Relaxed structures: Zr4Ti2NbN7

The amount of Sc in Zr4Ti2NbN7 was varied, by putting it in place of one Zr atom (site 2 of 2) in cells of 42 and 14 atoms. In each cell the atoms and the lattice relaxed.

Zr4Ti2NbN7 (R-3m), relaxed in r2SCAN+rVV10+SOC:
{"group": "R-3m", "cell": {"a": 3.152, "c": 54.035}, "sites": [["N", "3a", 0, 0, 0], ["N", "6c", 0, 0, 0.1432], ["N", "6c", 0, 0, 0.2833], ["N", "6c", 0, 0, 0.4333], ["Nb", "3b", 0, 0, 0.5], ["Ti", "6c", 0, 0, 0.2116], ["Zr", "6c", 0, 0, 0.0749], ["Zr", "6c", 0, 0, 0.3583]]}

Sc substituting for Zr (site 2 of 2) in Zr4Ti2NbN7 (R-3m), 8.33% Sc, relaxed in r2SCAN:
42
Lattice="-4.7331 -2.7327 -0.0001 4.7334 -2.7331 0 1.578 0.9111 18.0062" pbc="T T T"
N 0 0 -0.001
Zr 0.001 -3.644 1.338
Zr -1.579 -0.911 1.338
Zr 1.578 -0.91 1.338
N -3.154 -1.821 2.697
N 0 -1.822 2.699
N 3.155 -1.822 2.699
Zr -1.579 -2.732 4.042
Zr 1.578 -2.735 4.042
Zr 0.001 0.001 4.043
N 0.002 -3.643 5.397
N -1.58 -0.912 5.399
N 1.58 -0.91 5.397
Ti -3.155 -1.822 6.603
Ti 0.002 -1.823 6.574
Ti 3.156 -1.82 6.574
N -1.582 -2.731 7.745
N 1.577 -2.738 7.745
N 0.005 0.003 7.736
Nb -0.02 -3.64 9.021
Nb -1.552 -0.896 9.014
Nb 1.571 -0.93 9.021
N -3.151 -1.819 10.256
N -0.002 -1.825 10.302
N 3.152 -1.822 10.302
Ti 1.577 -2.76 11.425
Ti -1.601 -2.72 11.425
Ti 0.022 0.013 11.426
N 0.018 -3.653 12.634
N -1.597 -0.922 12.635
N 1.579 -0.891 12.634
Sc -3.155 -1.822 13.964
Zr 0.001 -1.822 13.957
Zr 3.156 -1.822 13.957
N -1.589 -2.726 15.281
N 1.578 -2.746 15.281
N 0.013 0.008 15.28
Zr 0.01 -3.649 16.647
Zr -1.586 -0.916 16.644
Zr 1.578 -0.9 16.647
N 0.001 -1.822 17.989
N 3.156 -1.822 17.989

Sc substituting for Zr (site 2 of 2) in Zr4Ti2NbN7 (R-3m), 8.33% Sc, relaxed in PBEsol:
42
Lattice="-4.6992 -2.7131 -0.0003 4.6995 -2.7136 0.0002 1.5674 0.9049 17.8838" pbc="T T T"
Zr 0.001 -3.617 1.33
Zr -1.568 -0.905 1.33
Zr 1.567 -0.904 1.33
N -3.132 -1.808 2.68
N 0 -1.809 2.681
N 3.133 -1.809 2.681
Zr -1.567 -2.713 4.017
Zr 1.567 -2.714 4.017
Zr 0.001 0 4.017
N 0.001 -3.617 5.368
N -1.568 -0.905 5.369
N 1.568 -0.904 5.368
Ti -3.132 -1.808 6.549
Ti 0.001 -1.81 6.532
Ti 3.133 -1.808 6.532
N -1.571 -2.71 7.693
N 1.567 -2.719 7.693
N 0.006 0.004 7.69
Nb -0.017 -3.609 8.956
Nb -1.547 -0.893 8.954
Nb 1.565 -0.924 8.956
N -3.131 -1.808 10.186
N 0 -1.809 10.225
N 3.132 -1.809 10.225
Ti -1.583 -2.703 11.351
Ti 1.567 -2.733 11.352
Ti 0.018 0.01 11.353
N 0.018 -3.627 12.539
N -1.584 -0.914 12.54
N 1.568 -0.884 12.539
Sc -3.132 -1.808 13.866
Zr 0.001 -1.808 13.861
Zr 3.134 -1.808 13.861
N -1.578 -2.706 15.177
N 1.567 -2.727 15.177
N 0.014 0.008 15.177
Zr 0.009 -3.621 16.532
Zr -1.572 -0.908 16.53
Zr 1.568 -0.896 16.532
N 0.001 -1.808 17.868
N 3.134 -1.809 17.868
N 1.567 0.905 17.881

Sc substituting for Zr (site 2 of 2) in Zr4Ti2NbN7 (R-3m), 8.33% Sc, relaxed in r2SCAN+rVV10+SOC:
42
Lattice="-4.7241 -2.7275 -0.0002 4.7243 -2.7279 0.0001 1.5752 0.9094 17.9766" pbc="T T T"
Zr 0.001 -3.637 1.336
Zr -1.576 -0.91 1.336
Zr 1.575 -0.909 1.336
N -3.148 -1.818 2.693
N 0 -1.819 2.694
N 3.149 -1.818 2.694
Zr -1.575 -2.727 4.036
Zr 1.575 -2.729 4.036
Zr 0.001 0 4.037
N 0.002 -3.635 5.391
N -1.577 -0.911 5.392
N 1.577 -0.908 5.391
Ti -3.149 -1.818 6.587
Ti 0.003 -1.819 6.564
Ti 3.15 -1.816 6.564
N -1.581 -2.724 7.731
N 1.575 -2.735 7.731
N 0.009 0.005 7.721
Nb -0.022 -3.632 9.006
Nb -1.545 -0.892 8.999
Nb 1.568 -0.931 9.006
N -3.144 -1.815 10.238
N -0.002 -1.823 10.287
N 3.145 -1.818 10.287
Ti 1.574 -2.754 11.408
Ti -1.598 -2.715 11.408
Ti 0.021 0.012 11.408
N 0.019 -3.647 12.611
N -1.594 -0.92 12.613
N 1.575 -0.888 12.611
Sc -3.15 -1.818 13.941
Zr 0.001 -1.818 13.934
Zr 3.15 -1.818 13.934
N -1.587 -2.721 15.255
N 1.575 -2.742 15.255
N 0.014 0.008 15.254
Zr 0.009 -3.642 16.619
Zr -1.582 -0.914 16.617
Zr 1.575 -0.899 16.619
N 0.001 -1.818 17.96
N 3.15 -1.818 17.96
N 1.575 0.909 17.975

Sc substituting for Zr (site 2 of 2) in Zr4Ti2NbN7 (R-3m), 8.33% Sc, relaxed in HSE06:
42
Lattice="-4.704 -2.7158 0.001 4.7044 -2.7165 -0.0005 1.5652 0.9037 17.9198" pbc="T T T"
N 0 0 0.001
Zr 0.002 -3.622 1.332
Zr -1.568 -0.905 1.333
Zr 1.568 -0.904 1.331
N -3.134 -1.809 2.683
N 0 -1.812 2.686
N 3.135 -1.811 2.685
Zr -1.57 -2.715 4.021
Zr 1.568 -2.719 4.02
Zr 0.001 0.001 4.024
N 0.003 -3.618 5.38
N -1.574 -0.909 5.384
N 1.573 -0.905 5.379
Ti 0.009 -1.814 6.54
Ti 3.138 -1.801 6.539
Ti -3.139 -1.813 6.584
N -1.574 -2.717 7.705
N 1.564 -2.721 7.705
N 0.011 0.006 7.679
Nb -0.026 -3.629 8.989
Nb -1.526 -0.881 8.956
Nb 1.548 -0.925 8.988
N -3.122 -1.802 10.203
N -0.01 -1.823 10.269
N 3.121 -1.813 10.269
Ti 1.565 -2.758 11.363
Ti -1.606 -2.698 11.364
Ti 0.022 0.013 11.361
N 0.019 -3.634 12.568
N -1.597 -0.922 12.572
N 1.567 -0.883 12.567
Sc -3.14 -1.813 13.903
Zr -0.002 -1.811 13.892
Zr 3.135 -1.813 13.891
N -1.584 -2.711 15.205
N 1.565 -2.733 15.205
N 0.012 0.007 15.204
Zr 0.008 -3.629 16.569
Zr -1.579 -0.912 16.565
Zr 1.565 -0.895 16.568
N -0.002 -1.812 17.904
N 3.134 -1.813 17.903

Sc substituting for Zr (site 2 of 2) in Zr4Ti2NbN7 (R-3m), 25% Sc, relaxed in r2SCAN:
14
Lattice="3.1468 0 0 -1.5734 -2.7252 0 0 1.8168 -17.989" pbc="T T T"
Zr 1.573 0.908 -16.678
N 0 0 -15.311
Zr 1.573 -0.908 -13.95
N 1.573 0.908 -12.591
Ti 0 0 -11.433
N 1.573 -0.908 -10.239
Nb 0 -1.817 -8.942
N 0 0 -7.685
Ti 1.573 -0.908 -6.56
N 0 -1.817 -5.346
Sc 0 0 -4.047
N 1.573 -0.908 -2.729
Zr 0 -1.817 -1.38
N 0 0 -0.038

Sc substituting for Zr (site 2 of 2) in Zr4Ti2NbN7 (R-3m), 25% Sc, relaxed in PBEsol:
14
Lattice="3.1238 0 0 -1.5619 -2.7053 0 0 1.8035 -17.8653" pbc="T T T"
Zr 1.562 0.902 -16.559
N 0 0 -15.203
Zr 1.562 -0.902 -13.855
N 1.562 0.902 -12.498
Ti 0 0 -11.35
N 1.562 -0.902 -10.168
Nb 0 -1.804 -8.888
N 0 0 -7.639
Ti 1.562 -0.902 -6.507
N 0 -1.804 -5.316
Sc 0 0 -4.018
N 1.562 -0.902 -2.714
Zr 0 -1.804 -1.373
N 0 0 -0.036

Sc substituting for Zr (site 2 of 2) in Zr4Ti2NbN7 (R-3m), 25% Sc, relaxed in r2SCAN+rVV10+SOC:
14
Lattice="3.1407 0 0 -1.5703 -2.7199 0 0 1.8133 -17.9558" pbc="T T T"
Zr 1.57 0.907 -16.646
N 0 0 -15.282
Zr 1.57 -0.907 -13.924
N 1.57 0.907 -12.565
Ti 0 0 -11.41
N 1.57 -0.907 -10.221
Nb 0 -1.813 -8.928
N 0 0 -7.67
Ti 1.57 -0.907 -6.546
N 0 -1.813 -5.337
Sc 0 0 -4.04
N 1.57 -0.907 -2.726
Zr 0 -1.813 -1.378
N 0 0 -0.038

Sc substituting for Zr (site 2 of 2) in Zr4Ti2NbN7 (R-3m), 25% Sc, relaxed in HSE06:
14
Lattice="3.1285 0 0 -1.5643 -2.7094 0 0 1.8063 -17.9006" pbc="T T T"
Zr 1.564 0.903 -16.595
N 0 0 -15.233
Zr 1.564 -0.903 -13.873
N 1.564 0.903 -12.518
Ti 0 0 -11.366
N 1.564 -0.903 -10.194
Nb 0 -1.806 -8.901
N 0 0 -7.645
Ti 1.564 -0.903 -6.547
N 0 -1.806 -5.328
Sc 0 0 -4.03
N 1.564 -0.903 -2.722
Zr 0 -1.806 -1.37
N 0 0 -0.033
